Relaxed structures: AuAlS2

In AuAlS2, a fraction x of the Al atoms was replaced by Ga. Every composition used one cell of 8 atoms with 2 of these sites, and the atoms and the lattice relaxed.

AuAlS2 (Ibam), relaxed in rev-vdW-DF2 (VASP):
{"group": "Ibam", "cell": {"a": 6.347, "b": 8.943, "c": 6.027}, "sites": [["Al", "4b", 0, 0.5, 0.25], ["Au", "4c", 0, 0, 0], ["S", "8j", 0.187, 0.3592, 0]]}

AuAlS2 (Ibam), relaxed in vdW-DF2 (VASP):
{"group": "Ibam", "cell": {"a": 6.668, "b": 9.383, "c": 6.216}, "sites": [["Al", "4b", 0, 0.5, 0.25], ["Au", "4c", 0, 0, 0], ["S", "8j", 0.184, 0.3709, 0]]}

AuAlS2 (Ibam), relaxed in optB88-vdW (SIESTA):
{"group": "Ibam", "cell": {"a": 6.415, "b": 8.911, "c": 6.093}, "sites": [["Al", "4b", 0, 0.5, 0.25], ["Au", "4c", 0, 0, 0], ["S", "8j", 0.1846, 0.3555, 0]]}

Au2AlGaS4 (I222), relaxed in rev-vdW-DF2 (VASP):
{"group": "I222", "cell": {"a": 6.063, "b": 6.421, "c": 8.852}, "sites": [["Al", "2d", 0, 0.5, 0], ["Au", "4e", 0.2477, 0, 0], ["Ga", "2c", 0, 0, 0.5], ["S", "8k", 0.2473, 0.3099, 0.8593]]}

Au2AlGaS4 (I222), relaxed in r2SCAN+D3(BJ) (VASP):
{"group": "I222", "cell": {"a": 6.017, "b": 6.404, "c": 8.864}, "sites": [["Al", "2d", 0, 0.5, 0], ["Au", "4e", 0.248, 0, 0], ["Ga", "2c", 0, 0, 0.5], ["S", "8k", 0.2476, 0.3099, 0.8621]]}

Au2AlGaS4 (I222), relaxed in vdW-DF2 (VASP):
{"group": "I222", "cell": {"a": 6.299, "b": 6.695, "c": 9.351}, "sites": [["Al", "2d", 0, 0.5, 0], ["Au", "4e", 0.2473, 0, 0], ["Ga", "2c", 0, 0, 0.5], ["S", "8k", 0.2442, 0.3126, 0.8696]]}

Au2AlGaS4 (I222), relaxed in optB88-vdW (SIESTA):
{"group": "I222", "cell": {"a": 6.128, "b": 6.486, "c": 8.835}, "sites": [["Al", "2c", 0, 0, 0.5], ["Au", "4e", 0.2479, 0.5, 0.5], ["Ga", "2d", 0, 0.5, 0], ["S", "8k", 0.2467, 0.1879, 0.6446]]}

AuGaS2 (Ibam), relaxed in rev-vdW-DF2 (VASP):
{"group": "Ibam", "cell": {"a": 6.475, "b": 8.778, "c": 6.108}, "sites": [["Au", "4c", 0, 0, 0], ["Ga", "4b", 0, 0.5, 0.25], ["S", "8j", 0.1925, 0.3594, 0.5]]}

AuGaS2 (Ibam), relaxed in r2SCAN+D3(BJ) (VASP):
{"group": "Ibam", "cell": {"a": 6.447, "b": 8.79, "c": 6.065}, "sites": [["Au", "4c", 0, 0, 0], ["Ga", "4b", 0, 0.5, 0.25], ["S", "8j", 0.1921, 0.362, 0.5]]}
